Relaxed structures: RuCo2NiAl2

Hydrostatic pressure was applied to RuCo2NiAl2. The atoms and the lattice relaxed at each pressure.

RuCo2NiAl2 (P3m1), spin-polarized, relaxed in r2SCAN (our DFT code):
{"group": "P3m1", "cell": {"a": 4.061, "c": 4.977}, "sites": [["Al", "1a", 0, 0, 0.3342], ["Al", "1c", "2/3", "1/3", 0.6579], ["Co", "1b", "1/3", "2/3", 0.4982], ["Co", "1c", "2/3", "1/3", 0.1592], ["Ni", "1b", "1/3", "2/3", 0.0132], ["Ru", "1a", 0, 0, 0.8374]]}

RuCo2NiAl2 (P3m1), spin-polarized, relaxed in HSE06 (our DFT code):
{"group": "P3m1", "cell": {"a": 4.128, "c": 5.01}, "sites": [["Al", "1a", 0, 0, 0.3276], ["Al", "1c", "2/3", "1/3", 0.6658], ["Co", "1b", "1/3", "2/3", 0.502], ["Co", "1c", "2/3", "1/3", 0.1548], ["Ni", "1b", "1/3", "2/3", 0.0216], ["Ru", "1a", 0, 0, 0.8281]]}

RuCo2NiAl2 (P3m1), at 2.5 GPa, spin-polarized, relaxed in r2SCAN (our DFT code):
{"group": "P3m1", "cell": {"a": 4.045, "c": 4.957}, "sites": [["Al", "1a", 0, 0, 0.3343], ["Al", "1c", "2/3", "1/3", 0.6577], ["Co", "1b", "1/3", "2/3", 0.4979], ["Co", "1c", "2/3", "1/3", 0.1597], ["Ni", "1b", "1/3", "2/3", 0.0128], ["Ru", "1a", 0, 0, 0.8376]]}

RuCo2NiAl2 (P3m1), at 2.5 GPa, spin-polarized, relaxed in PBEsol (our DFT code):
{"group": "P3m1", "cell": {"a": 4.025, "c": 4.929}, "sites": [["Al", "1a", 0, 0, 0.3337], ["Al", "1c", "2/3", "1/3", 0.6586], ["Co", "1b", "1/3", "2/3", 0.4972], ["Co", "1c", "2/3", "1/3", 0.1603], ["Ni", "1b", "1/3", "2/3", 0.0104], ["Ru", "1a", 0, 0, 0.8399]]}

RuCo2NiAl2 (P3m1), at 2.5 GPa, spin-polarized, relaxed in LDA (VASP) (doubtful):
{"group": "P3m1", "cell": {"a": 3.991, "c": 4.884}, "sites": [["Al", "1a", 0, 0, 0.3347], ["Al", "1c", "2/3", "1/3", 0.6566], ["Co", "1b", "1/3", "2/3", 0.4972], ["Co", "1c", "2/3", "1/3", 0.1585], ["Ni", "1b", "1/3", "2/3", 0.0105], ["Ru", "1a", 0, 0, 0.8425]]}

RuCo2NiAl2 (P3m1), at 2.5 GPa, spin-polarized, relaxed in HSE06 (our DFT code):
{"group": "P3m1", "cell": {"a": 4.106, "c": 4.984}, "sites": [["Al", "1a", 0, 0, 0.3282], ["Al", "1c", "2/3", "1/3", 0.6647], ["Co", "1b", "1/3", "2/3", 0.5018], ["Co", "1c", "2/3", "1/3", 0.1552], ["Ni", "1b", "1/3", "2/3", 0.0214], ["Ru", "1a", 0, 0, 0.8288]]}

RuCo2NiAl2 (P3m1), at 5 GPa, spin-polarized, relaxed in r2SCAN (our DFT code):
{"group": "P3m1", "cell": {"a": 4.029, "c": 4.938}, "sites": [["Al", "1a", 0, 0, 0.3344], ["Al", "1c", "2/3", "1/3", 0.6574], ["Co", "1b", "1/3", "2/3", 0.4978], ["Co", "1c", "2/3", "1/3", 0.16], ["Ni", "1b", "1/3", "2/3", 0.0126], ["Ru", "1a", 0, 0, 0.8378]]}

RuCo2NiAl2 (P3m1), at 5 GPa, spin-polarized, relaxed in PBEsol (our DFT code):
{"group": "P3m1", "cell": {"a": 4.01, "c": 4.911}, "sites": [["Al", "1a", 0, 0, 0.3337], ["Al", "1c", "2/3", "1/3", 0.6583], ["Co", "1b", "1/3", "2/3", 0.4972], ["Co", "1c", "2/3", "1/3", 0.1606], ["Ni", "1b", "1/3", "2/3", 0.0104], ["Ru", "1a", 0, 0, 0.8399]]}

RuCo2NiAl2 (P3m1), at 5 GPa, spin-polarized, relaxed in LDA (VASP) (doubtful):
{"group": "P3m1", "cell": {"a": 3.977, "c": 4.867}, "sites": [["Al", "1a", 0, 0, 0.3348], ["Al", "1c", "2/3", "1/3", 0.6563], ["Co", "1b", "1/3", "2/3", 0.4973], ["Co", "1c", "2/3", "1/3", 0.1585], ["Ni", "1b", "1/3", "2/3", 0.0106], ["Ru", "1a", 0, 0, 0.8426]]}

RuCo2NiAl2 (P3m1), at 5 GPa, spin-polarized, relaxed in HSE06 (our DFT code):
{"group": "P3m1", "cell": {"a": 4.085, "c": 4.961}, "sites": [["Al", "1a", 0, 0, 0.3288], ["Al", "1c", "2/3", "1/3", 0.6637], ["Co", "1b", "1/3", "2/3", 0.5015], ["Co", "1c", "2/3", "1/3", 0.1555], ["Ni", "1b", "1/3", "2/3", 0.0211], ["Ru", "1a", 0, 0, 0.8294]]}

RuCo2NiAl2 (P3m1), at 7.5 GPa, spin-polarized, relaxed in r2SCAN (our DFT code):
{"group": "P3m1", "cell": {"a": 4.014, "c": 4.92}, "sites": [["Al", "1a", 0, 0, 0.3345], ["Al", "1c", "2/3", "1/3", 0.6572], ["Co", "1b", "1/3", "2/3", 0.4977], ["Co", "1c", "2/3", "1/3", 0.1603], ["Ni", "1b", "1/3", "2/3", 0.0124], ["Ru", "1a", 0, 0, 0.8379]]}

RuCo2NiAl2 (P3m1), at 7.5 GPa, spin-polarized, relaxed in PBEsol (our DFT code):
{"group": "P3m1", "cell": {"a": 3.996, "c": 4.893}, "sites": [["Al", "1a", 0, 0, 0.3337], ["Al", "1c", "2/3", "1/3", 0.6581], ["Co", "1b", "1/3", "2/3", 0.4972], ["Co", "1c", "2/3", "1/3", 0.1608], ["Ni", "1b", "1/3", "2/3", 0.0104], ["Ru", "1a", 0, 0, 0.8399]]}

RuCo2NiAl2 (P3m1), at 7.5 GPa, spin-polarized, relaxed in LDA (VASP) (doubtful):
{"group": "P3m1", "cell": {"a": 3.964, "c": 4.851}, "sites": [["Al", "1a", 0, 0, 0.335], ["Al", "1c", "2/3", "1/3", 0.6559], ["Co", "1b", "1/3", "2/3", 0.4974], ["Co", "1c", "2/3", "1/3", 0.1585], ["Ni", "1b", "1/3", "2/3", 0.0106], ["Ru", "1a", 0, 0, 0.8426]]}

RuCo2NiAl2 (P3m1), at 7.5 GPa, spin-polarized, relaxed in HSE06 (our DFT code):
{"group": "P3m1", "cell": {"a": 4.066, "c": 4.94}, "sites": [["Al", "1a", 0, 0, 0.3292], ["Al", "1c", "2/3", "1/3", 0.6629], ["Co", "1b", "1/3", "2/3", 0.5013], ["Co", "1c", "2/3", "1/3", 0.1558], ["Ni", "1b", "1/3", "2/3", 0.0209], ["Ru", "1a", 0, 0, 0.8298]]}
